Relaxed structures: Bi2S2Se

Films of Bi2S2Se with (010) faces were cut to different thicknesses. Each has the bulk's composition, and bare surfaces. Indices refer to the conventional cell of the ordered crystal (Immm). The in-plane lattice was held at the bulk's, and all atoms relaxed.

The (010) surface of Bi2S2Se (Immm), 5.5 Å film, relaxed in HSE06 (VASP):
10
Lattice="13.2394 0 0 0 4.0948 0 0 0 15.7674" pbc="T T F"
S 2.584 0 6.508
S 10.655 0 6.508
Se 6.62 0 6.782
Bi 4.494 2.047 6.767
Bi 8.745 2.047 6.767
Bi 2.125 0 9.001
Bi 11.114 0 9.001
Se 0 2.047 8.986
S 4.036 2.047 9.26
S 9.204 2.047 9.26

The (010) surface of Bi2S2Se (Immm), 5.5 Å film, relaxed in PBEsol (VASP):
10
Lattice="13.0661 0 0 0 4.0645 0 0 0 15.7674" pbc="T T F"
S 2.49 0 6.507
S 10.576 0 6.507
Se 6.533 0 6.686
Bi 4.415 2.032 6.738
Bi 8.651 2.032 6.738
Bi 2.118 0 9.03
Bi 10.948 0 9.03
Se 0 2.032 9.081
S 4.043 2.032 9.261
S 9.023 2.032 9.261

The (010) surface of Bi2S2Se (Immm), 5.5 Å film, relaxed in r2SCAN (VASP):
10
Lattice="13.1836 0 0 0 4.1027 0 0 0 15.7674" pbc="T T F"
S 2.526 0 6.517
S 10.658 0 6.517
Se 6.592 0 6.712
Bi 4.458 2.051 6.731
Bi 8.726 2.051 6.731
Bi 2.134 0 9.036
Bi 11.05 0 9.036
Se 0 2.051 9.055
S 4.066 2.051 9.25
S 9.118 2.051 9.25

The (010) surface of Bi2S2Se (Immm), 8.3 Å film, relaxed in HSE06 (VASP):
15
Lattice="13.2394 0 0 0 4.0948 0 0 0 18.5348" pbc="T T F"
S 2.682 0 6.556
Se 6.62 0 6.608
S 10.557 0 6.556
Bi 4.468 2.047 6.648
Bi 8.771 2.047 6.648
Bi 2.08 0 9.267
Bi 11.159 0 9.267
Se 0 2.047 9.267
S 4.041 2.047 9.267
S 9.198 2.047 9.267
Se 6.62 0 11.926
Bi 4.468 2.047 11.887
Bi 8.771 2.047 11.887
S 2.682 0 11.979
S 10.557 0 11.979

The (010) surface of Bi2S2Se (Immm), 8.3 Å film, relaxed in PBEsol (VASP):
15
Lattice="13.0661 0 0 0 4.0645 0 0 0 18.5348" pbc="T T F"
S 2.586 0 6.546
Se 6.533 0 6.504
S 10.48 0 6.546
Bi 4.392 2.032 6.625
Bi 8.674 2.032 6.625
Bi 2.076 0 9.267
Bi 10.99 0 9.267
Se 0 2.032 9.267
S 4.056 2.032 9.267
S 9.01 2.032 9.267
Bi 4.392 2.032 11.91
Bi 8.674 2.032 11.91
S 2.586 0 11.989
Se 6.533 0 12.031
S 10.48 0 11.989

The (010) surface of Bi2S2Se (Immm), 8.3 Å film, relaxed in r2SCAN (VASP):
15
Lattice="13.1836 0 0 0 4.1027 0 0 0 18.5348" pbc="T T F"
S 2.632 0 6.537
S 10.552 0 6.537
Se 6.592 0 6.587
Bi 4.436 2.051 6.621
Bi 8.747 2.051 6.621
Bi 2.082 0 9.267
Bi 11.102 0 9.267
Se 0 2.051 9.267
S 4.063 2.051 9.267
S 9.121 2.051 9.267
Se 6.592 0 11.948
Bi 4.436 2.051 11.914
Bi 8.747 2.051 11.914
S 2.632 0 11.998
S 10.552 0 11.998

The (010) surface of Bi2S2Se (Immm), 11.1 Å film, relaxed in HSE06 (VASP):
20
Lattice="13.2394 0 0 0 4.0948 0 0 0 21.3021" pbc="T T F"
S 2.666 0 6.406
S 10.574 0 6.406
Bi 4.519 2.047 6.734
Bi 8.72 2.047 6.734
Se 6.62 0 7.014
Se 0 2.047 8.181
Bi 2.004 0 8.885
Bi 11.235 0 8.885
S 3.915 2.047 9.213
S 9.325 2.047 9.213
S 2.705 0 12.089
S 10.534 0 12.089
Bi 4.615 2.047 12.418
Bi 8.624 2.047 12.418
Se 6.62 0 13.121
Se 0 2.047 14.288
Bi 2.1 0 14.569
Bi 11.139 0 14.569
S 3.954 2.047 14.896
S 9.286 2.047 14.896

The (010) surface of Bi2S2Se (Immm), 11.1 Å film, relaxed in PBEsol (VASP):
20
Lattice="13.0661 0 0 0 4.0645 0 0 0 21.3021" pbc="T T F"
S 2.574 0 6.455
S 10.492 0 6.455
Bi 4.438 2.032 6.752
Bi 8.628 2.032 6.752
Se 6.533 0 7.017
Se 0 2.032 8.187
Bi 1.98 0 8.979
Bi 11.087 0 8.979
S 3.904 2.032 9.271
S 9.162 2.032 9.271
S 2.629 0 12.032
S 10.437 0 12.032
Bi 4.554 2.032 12.323
Bi 8.513 2.032 12.323
Se 6.533 0 13.116
Se 0 2.032 14.285
Bi 2.095 0 14.55
Bi 10.971 0 14.55
S 3.959 2.032 14.848
S 9.107 2.032 14.848

The (010) surface of Bi2S2Se (Immm), 11.1 Å film, relaxed in r2SCAN (VASP):
20
Lattice="13.1836 0 0 0 4.1027 0 0 0 21.3021" pbc="T T F"
S 2.612 0 6.408
S 10.572 0 6.408
Bi 4.483 2.051 6.69
Bi 8.701 2.051 6.69
Se 6.592 0 6.945
Se 0 2.051 8.268
Bi 2.018 0 8.929
Bi 11.165 0 8.929
S 3.953 2.051 9.208
S 9.231 2.051 9.208
S 2.639 0 12.094
S 10.545 0 12.094
Bi 4.574 2.051 12.374
Bi 8.61 2.051 12.374
Se 6.592 0 13.034
Se 0 2.051 14.357
Bi 2.109 0 14.612
Bi 11.075 0 14.612
S 3.98 2.051 14.894
S 9.204 2.051 14.894
